Relaxed structures: LiZnN

In LiZnN, every Zn atom was replaced by Mg or Cd. Each began in the structure of LiZnN, and the atoms and the lattice relaxed within its symmetry.

LiZnN (F-43m), relaxed in LDA (ABINIT):
{"group": "F-43m", "cell": {"a": 4.784}, "sites": [["Li", "4d", 0.25, 0.25, 0.75], ["N", "4a", 0, 0, 0], ["Zn", "4c", 0.25, 0.25, 0.25]]}

LiZnN (F-43m), relaxed in r2SCAN+D3(BJ) (GPAW):
{"group": "F-43m", "cell": {"a": 4.842}, "sites": [["Li", "4d", 0.25, 0.25, 0.75], ["N", "4a", 0, 0, 0], ["Zn", "4c", 0.25, 0.25, 0.25]]}

LiMgN (F-43m), relaxed in LDA (ABINIT):
{"group": "F-43m", "cell": {"a": 4.9}, "sites": [["Li", "4d", 0.25, 0.25, 0.75], ["Mg", "4c", 0.25, 0.25, 0.25], ["N", "4a", 0, 0, 0]]}

LiMgN (F-43m), relaxed in r2SCAN+D3(BJ) (GPAW):
{"group": "F-43m", "cell": {"a": 4.941}, "sites": [["Li", "4d", 0.25, 0.25, 0.75], ["Mg", "4c", 0.25, 0.25, 0.25], ["N", "4a", 0, 0, 0]]}

LiCdN (F-43m), unstable to distortion according to a learned potential, relaxed in LDA (ABINIT):
{"group": "F-43m", "cell": {"a": 5.229}, "sites": [["Cd", "4c", 0.25, 0.25, 0.25], ["Li", "4d", 0.25, 0.25, 0.75], ["N", "4a", 0, 0, 0]]}

LiCdN (F-43m), unstable to distortion according to a learned potential, relaxed in r2SCAN+D3(BJ) (GPAW):
{"group": "F-43m", "cell": {"a": 5.297}, "sites": [["Cd", "4c", 0.25, 0.25, 0.25], ["Li", "4d", 0.25, 0.25, 0.75], ["N", "4a", 0, 0, 0]]}

LiCdN (F-43m), held on the lattice of LiZnN, relaxed in PBEsol (VASP):
{"group": "F-43m", "cell": {"a": 4.859}, "sites": [["Cd", "4c", 0.25, 0.25, 0.25], ["Li", "4d", 0.25, 0.25, 0.75], ["N", "4a", 0, 0, 0]]}

LiCdN (F-43m), held on the lattice of LiZnN, relaxed in LDA (ABINIT):
{"group": "F-43m", "cell": {"a": 4.785}, "sites": [["Cd", "4c", 0.25, 0.25, 0.25], ["Li", "4d", 0.25, 0.25, 0.75], ["N", "4a", 0, 0, 0]]}

LiCdN (F-43m), held on the lattice of LiZnN, relaxed in r2SCAN+D3(BJ) (GPAW):
{"group": "F-43m", "cell": {"a": 4.842}, "sites": [["Cd", "4c", 0.25, 0.25, 0.25], ["Li", "4d", 0.25, 0.25, 0.75], ["N", "4a", 0, 0, 0]]}
